Relaxed structures: Hf3ZrN2

In Hf3ZrN2, one Zr atom in 6 was replaced by Mo or W. All runs used one cell of 36 atoms, in which the atoms and the lattice relaxed.

Hf3ZrN2 (P-3m1), relaxed in BEEF-vdW (VASP):
{"group": "P-3m1", "cell": {"a": 6.489, "c": 5.208}, "sites": [["Hf", "6i", 0.1674, 0.3348, 0.2427], ["N", "1a", 0, 0, 0], ["N", "3e", 0, 0.5, 0], ["Zr", "2d", "1/3", "2/3", 0.7415]]}

Mo substituting for Zr in Hf3ZrN2 (P-3m1), 1 in 6, relaxed in r2SCAN (our DFT code):
{"group": "R3", "cell": {"a": 11.17, "c": 15.488}, "sites": [["Hf", "9b", 0.0009, 0.8338, 0.0811], ["Hf", "9b", 0.0032, 0.5009, 0.2515], ["Hf", "9b", 0.1644, 0.1641, 0.4181], ["Hf", "9b", 0.1653, 0.1647, 0.7468], ["Hf", "9b", 0.1667, 0.3359, 0.2518], ["Hf", "9b", 0.1668, 0.3339, 0.9187], ["Mo", "3a", 0, 0, 0.5804], ["N", "9b", 0.0003, 0.1662, 0.335], ["N", "9b", 0.0016, 0.6679, 0.3335], ["N", "9b", 0.1647, 0.0002, 0.6654], ["N", "9b", 0.1666, 0, 0.9994], ["Zr", "3a", 0, 0, 0.2493], ["Zr", "3a", 0, 0, 0.9138], ["Zr", "9b", 0, 0.3359, 0.4177]]}

Mo substituting for Zr in Hf3ZrN2 (P-3m1), 1 in 6, relaxed in PBEsol (our DFT code):
{"group": "R3", "cell": {"a": 11.102, "c": 15.363}, "sites": [["Hf", "9b", 0.0009, 0.8337, 0.4141], ["Hf", "9b", 0.0029, 0.5011, 0.5849], ["Hf", "9b", 0.1641, 0.1638, 0.7515], ["Hf", "9b", 0.1657, 0.1651, 0.0798], ["Hf", "9b", 0.1666, 0.3353, 0.5853], ["Hf", "9b", 0.1669, 0.8328, 0.2524], ["Mo", "3a", 0, 0, 0.9172], ["N", "9b", 0.0001, 0.6654, 0.3337], ["N", "9b", 0.0004, 0.1665, 0.6684], ["N", "9b", 0.1644, 0.0003, 0.9983], ["N", "9b", 0.1665, 0.0001, 0.3325], ["Zr", "3a", 0, 0, 0.248], ["Zr", "3a", 0, 0, 0.5839], ["Zr", "9b", 0.0005, 0.3364, 0.7496]]}

Mo substituting for Zr in Hf3ZrN2 (P-3m1), 1 in 6, relaxed in BEEF-vdW (VASP):
{"group": "R3", "cell": {"a": 11.198, "c": 15.535}, "sites": [["Hf", "9b", 0.0009, 0.8338, 0.0812], ["Hf", "9b", 0.003, 0.5008, 0.2513], ["Hf", "9b", 0.1642, 0.164, 0.4183], ["Hf", "9b", 0.1654, 0.1648, 0.7469], ["Hf", "9b", 0.1666, 0.3357, 0.2516], ["Hf", "9b", 0.1669, 0.3339, 0.9185], ["Mo", "3a", 0, 0, 0.5804], ["N", "9b", 0, 0.1665, 0.9993], ["N", "9b", 0.0003, 0.1662, 0.335], ["N", "9b", 0.0016, 0.668, 0.3335], ["N", "9b", 0.1651, 0.0002, 0.6654], ["Zr", "3a", 0, 0, 0.249], ["Zr", "3a", 0, 0, 0.9136], ["Zr", "9b", 0.0025, 0.3334, 0.7513]]}

Mo substituting for Zr in Hf3ZrN2 (P-3m1), 1 in 6, relaxed in HSE06 (our DFT code):
{"group": "R3", "cell": {"a": 11.174, "c": 15.472}, "sites": [["Hf", "9b", 0.0009, 0.8342, 0.4142], ["Hf", "9b", 0.0036, 0.5009, 0.5849], ["Hf", "9b", 0.1644, 0.1641, 0.7514], ["Hf", "9b", 0.1648, 0.1642, 0.0799], ["Hf", "9b", 0.1664, 0.3339, 0.2521], ["Hf", "9b", 0.1668, 0.3362, 0.5852], ["Mo", "3a", 0, 0, 0.9151], ["N", "9b", 0.0004, 0.1663, 0.6684], ["N", "9b", 0.0018, 0.668, 0.6667], ["N", "9b", 0.1646, 0.0002, 0.9989], ["N", "9b", 0.1667, 0.4999, 0.9993], ["Zr", "3a", 0, 0, 0.2481], ["Zr", "3a", 0, 0, 0.5837], ["Zr", "9b", 0.0001, 0.3361, 0.75]]}

W substituting for Zr in Hf3ZrN2 (P-3m1), 1 in 6, relaxed in r2SCAN (our DFT code):
{"group": "R3", "cell": {"a": 11.165, "c": 15.482}, "sites": [["Hf", "9b", 0.0009, 0.8338, 0.4145], ["Hf", "9b", 0.0035, 0.5014, 0.5845], ["Hf", "9b", 0.1641, 0.1638, 0.7522], ["Hf", "9b", 0.166, 0.1654, 0.0807], ["Hf", "9b", 0.1668, 0.334, 0.2521], ["Hf", "9b", 0.1672, 0.3361, 0.5849], ["N", "9b", 0, 0.1665, 0.3327], ["N", "9b", 0.0004, 0.1661, 0.6684], ["N", "9b", 0.0013, 0.6679, 0.6669], ["N", "9b", 0.1625, 0.0003, 0.998], ["W", "3a", 0, 0, 0.9136], ["Zr", "3a", 0, 0, 0.2471], ["Zr", "3a", 0, 0, 0.5828], ["Zr", "9b", 0.0008, 0.3366, 0.7505]]}

W substituting for Zr in Hf3ZrN2 (P-3m1), 1 in 6, relaxed in PBEsol (our DFT code):
{"group": "R3", "cell": {"a": 11.098, "c": 15.358}, "sites": [["Hf", "9b", 0.0009, 0.8338, 0.0808], ["Hf", "9b", 0.0032, 0.5016, 0.2514], ["Hf", "9b", 0.1638, 0.1634, 0.4188], ["Hf", "9b", 0.1663, 0.1657, 0.747], ["Hf", "9b", 0.1671, 0.3343, 0.9191], ["Hf", "9b", 0.1671, 0.3355, 0.2519], ["N", "9b", 0.0004, 0.6657, 0.0005], ["N", "9b", 0.0006, 0.1664, 0.3351], ["N", "9b", 0.1625, 0.0004, 0.6644], ["N", "9b", 0.1665, 0.0002, 0.9992], ["W", "3a", 0, 0, 0.5829], ["Zr", "3a", 0, 0, 0.2507], ["Zr", "3a", 0, 0, 0.9146], ["Zr", "9b", 0.0013, 0.3372, 0.4158]]}

W substituting for Zr in Hf3ZrN2 (P-3m1), 1 in 6, relaxed in BEEF-vdW (VASP):
{"group": "R3", "cell": {"a": 11.192, "c": 15.529}, "sites": [["Hf", "9b", 0.0009, 0.8338, 0.4146], ["Hf", "9b", 0.0034, 0.5014, 0.5844], ["Hf", "9b", 0.1638, 0.1635, 0.7524], ["Hf", "9b", 0.166, 0.1655, 0.0808], ["Hf", "9b", 0.1668, 0.334, 0.2519], ["Hf", "9b", 0.1671, 0.336, 0.5848], ["N", "9b", 0, 0.6654, 0.3337], ["N", "9b", 0.0004, 0.1661, 0.6684], ["N", "9b", 0.163, 0.0003, 0.998], ["N", "9b", 0.1665, 0, 0.3327], ["W", "3a", 0, 0, 0.913], ["Zr", "3a", 0, 0, 0.2469], ["Zr", "3a", 0, 0, 0.5826], ["Zr", "9b", 0.0006, 0.3365, 0.7509]]}

W substituting for Zr in Hf3ZrN2 (P-3m1), 1 in 6, relaxed in HSE06 (our DFT code):
{"group": "R3", "cell": {"a": 11.168, "c": 15.467}, "sites": [["Hf", "9b", 0.0009, 0.8341, 0.081], ["Hf", "9b", 0.0038, 0.5014, 0.2513], ["Hf", "9b", 0.1641, 0.1637, 0.4189], ["Hf", "9b", 0.1655, 0.1649, 0.7472], ["Hf", "9b", 0.1665, 0.334, 0.9188], ["Hf", "9b", 0.1673, 0.3363, 0.2517], ["N", "9b", 0.0005, 0.1661, 0.3351], ["N", "9b", 0.0015, 0.668, 0.3335], ["N", "9b", 0.1627, 0.0003, 0.6648], ["N", "9b", 0.1667, 0.0001, 0.9994], ["W", "3a", 0, 0, 0.5812], ["Zr", "3a", 0, 0, 0.2506], ["Zr", "3a", 0, 0, 0.9148], ["Zr", "9b", 0.0009, 0.3367, 0.4161]]}
